Relaxed structures from a DFT study of 3C-SiC (F-43m) with P on 6.25% of the Si sites (3.0×10²¹ cm⁻³); periodic array of neutral dopants, at the undoped r2SCAN lattice

They can include metastable forms, forms that only their symmetry keeps from distorting, and reference structures, such as a clean host or a free molecule. Many lattices were held, and may come from another functional.

A doped cell (Si15C16P), relaxed in r2SCAN on the undoped crystal's lattice:
{"group": "I-43m", "cell": {"a": 8.713}, "sites": [["C", "8c", 0.121, 0.121, 0.121], ["C", "24g", 0.1248, 0.3742, 0.3742], ["P", "2a", 0, 0, 0], ["Si", "6b", 0, 0, 0.5], ["Si", "24g", 0.002, 0.2502, 0.7498]]}
